Computed properties of BaOsF6 (R-3m)

The starting structure is a calculated one from the Open Quantum Materials Database.

Our DFT code relaxed the cell in HSE06, with our DFT code's soft PAW datasets, plane waves to 420 eV, Gaussian smearing of 0.02 eV. That geometry also served for G0W0@r2SCAN (VASP). A copy was also relaxed with r2SCAN (our DFT code).

Computing times, on virtual CPUs of a shared AMD EPYC server
Method | k-points | One run
HSE06 (our DFT code) | 5×5×5 | 90 s on 2 CPUs
HSE06 (VASP) | 3×3×3 | not given
r2SCAN (our DFT code) | 5×5×5 | 37 s on 1 CPU
r2SCAN+rVV10 (our DFT code) | 5×5×5 | 21 s on 1 CPU
HISS (our DFT code) | 3×3×3 | 53 s on 1 CPU
G0W0@r2SCAN (VASP) | 4×4×4 | not given
One run is the wall time to compute the 8-atom cell from scratch, at fixed geometry with those k-points, plus any analysis of its bands, orbitals and charges, which differs between methods. Semilocal runs correct the energies, forces and stresses of HSE06 (VASP) for a coarse k-mesh, and a single run's time leaves them out.

The G0W0@r2SCAN gap is rough, as its basis and k-mesh aren't fully converged. Spin-orbit coupling is left out of the properties listed below, though the crystal holds Os. Bulk BaOsF6 was computed with parallel spins. At its relaxed geometry under PBEsol, the lower of two antiparallel starts ends within 15 meV per magnetic atom, so the true order is left open.

The crystal is trigonal (R-3m). Its primitive cell in POSCAR format:
BaOsF6
1.0
3.7866 2.1862 2.4326
-3.7866 2.1862 2.4326
0 -4.3724 2.4326
F Ba Os
6 1 1
Direct
0.7783 0.4243 0.7783
0.2217 0.5757 0.2217
0.7783 0.7783 0.4243
0.2217 0.2217 0.5757
0.4243 0.7783 0.7783
0.5757 0.2217 0.2217
0 0 0
0.5 0.5 0.5

Os has 6 F at 1.94 Å.

At 0 K, PBEsol in our DFT code finds it unstable, with imaginary vibration at the zone centre (down to 29i cm⁻¹).

Band gap (eV): HSE06 gives 2.18, G0W0@r2SCAN gives 3.52, r2SCAN gives 0.63
Formation energy (eV/atom): HSE06 gives −2.721, r2SCAN gives −2.825
Spin moment per atom (μB): HSE06 gives 0.25, r2SCAN gives 0.25
Volume per atom (Å³): HSE06 gives 15.10, r2SCAN gives 14.77